Computed properties of HfTi3S8 (C2/m)

This crystal was modelled from HfTi3O8 (C2/m; itself made from TiO2 by substitution) by replacing O by S.

We optimised the atoms and lattice with plane-wave r2SCAN in VASP, keeping the symmetry. We then ran the hybrid HSE06 (Quantum ESPRESSO) on the result. For comparison we relaxed it with PBEsol (VASP) and the machine-learned potential MACE-MPA-0.

Computing times, on virtual CPUs of a shared Intel Xeon server
Method | k-points | One run
r2SCAN (VASP) | 5×5×6 | not given
r2SCAN (GPAW) | 5×5×6 | 15 min on 8 CPUs
PBEsol (VASP) | 5×5×6 | not given
SCAN (VASP) | 5×5×6 | not given
HSE06 (Quantum ESPRESSO) | 3×3×3 | not given
MACE-MPA-0 | n/a | under 1 s on 1 CPU
One run is the wall time to compute the 12-atom cell from scratch, at fixed geometry with those k-points, plus any analysis of its bands, orbitals and charges, which differs between methods.

The formation energy's elemental references include the S8 molecule.

The crystal is monoclinic (C2/m). Its primitive cell in extended XYZ format, in Å:
12
Lattice="5.5568 -3.494 0.0031 5.5568 3.494 0.0031 0.0031 0 6.1236" pbc="T T T"
S 6.916 -1.816 4.075
S 7.004 0 0.945
S 4.112 0 5.185
S 4.201 -1.816 2.055
S 6.916 1.816 4.075
S 1.473 0 0.999
S 9.643 0 5.131
S 4.201 1.816 2.055
Ti 2.778 -1.747 0.002
Ti 0.002 0 3.062
Ti 2.778 1.747 0.002
Hf 5.558 0 3.065

Hf has 6 S at 2.48 to 2.57 Å; Ti has 6 S at 2.38 to 2.53 Å.

Property | r2SCAN | HSE06 | PBEsol | MACE-MPA-0
Band gap (eV) | 0.00 | 0.37 | 0.00 | n/a
Formation energy (eV/atom) | −1.469 | n/a | −1.298 | −1.227
Volume per atom (Å³) | 19.82 | n/a | 18.90 | 20.37
Bulk modulus (GPa) | n/a | n/a | n/a | 78

It has no band gap in r2SCAN. The tight-binding model GFN1-xTB disagrees on the bulk modulus, giving 56 GPa.

At 0 K, MACE-MPA-0 finds it unstable, with imaginary vibration at the zone centre (down to 55i cm⁻¹).